Computed properties of HgVC4N4S4 (I-4)

HgVC4N4S4 was built from HgFeC4N4S4 (I-4) by replacing Fe by V.

VASP relaxed the cell in r2SCAN, with PBE PAW potentials (C, N, S, V_sv, Hg), a 520 eV cutoff, Gaussian smearing of 0.1 eV. That geometry also served for the hybrid HSE06 (VASP). A copy was also relaxed with PBEsol (VASP).

Computing times, on virtual CPUs of a shared Intel Xeon server
Method | k-points | One run
r2SCAN (VASP) | 7×7×7 | not given
PBEsol (VASP) | 7×7×7 | not given
MS-B86bl (VASP) | 7×7×7 | not given
HSE06 (VASP) | 4×4×4 | not given
PBEsol+DMFT (w2dynamics) | 8×8×8 | 15 min on 8 CPUs
One run is the wall time to compute the 14-atom cell from scratch, at fixed geometry with those k-points, plus any analysis of its bands, orbitals and charges, which differs between methods. DMFT's k-points and times are for primitive cells, which can have fewer atoms, and one run covers its bands and all the iterations of its loop.

Spin-orbit coupling is left out of the properties listed below, though the crystal holds Hg. The formation energy's elemental references include diamond-cubic C and the S8 molecule. The spins were started parallel, and another order may lie lower.

Method | Band gap (eV) | Formation energy (eV/atom) | Spin moment per atom (μB) | Volume per atom (Å³)
r2SCAN | 0.05 | 0.004 | 0.07 | 21.49
HSE06 | 0.55 | n/a | 0.07 | n/a
PBEsol | 0.00 | 0.119 | 0.07 | 23.78

The r2SCAN gap is so narrow that the bands may be crossed or inverted. Dynamical mean-field theory (PBEsol+DMFT in w2dynamics; U = 5.8 eV and J = 0.64 eV on V d; a static U of 6 eV on N p and 3 eV on S p) describes the paramagnet at 600 K. Such results depend on U and J, and some true Mott insulators stay metals. The paramagnet is a bad metal, in which d electrons of V scatter too strongly to form quasiparticles, so it has no mass enhancement. It has unscreened d moments of up to 1.6 μB.

At 0 K, the machine-learned potential MACE-MPA-0 finds no imaginary vibration at the zone centre.

The crystal is tetragonal (I-4). Its primitive cell in extended XYZ format, in Å:
14
Lattice="-5.7034 5.7034 2.3126 5.7034 -5.7034 2.3126 5.7034 5.7034 -2.3126" pbc="T T T"
C 3.328 0.904 0.593
C 4.799 -2.376 1.719
C 8.079 -0.904 0.593
C 6.607 2.376 1.719
N 4.244 0.562 -0.085
N 5.142 -1.459 2.397
N 1.459 5.142 2.228
N 0.562 7.163 0.085
S 2.095 1.357 1.486
S -1.357 2.095 3.139
S 3.608 4.347 -0.826
S 7.06 3.608 0.826
V 0 5.703 1.156
Hg 0 0 0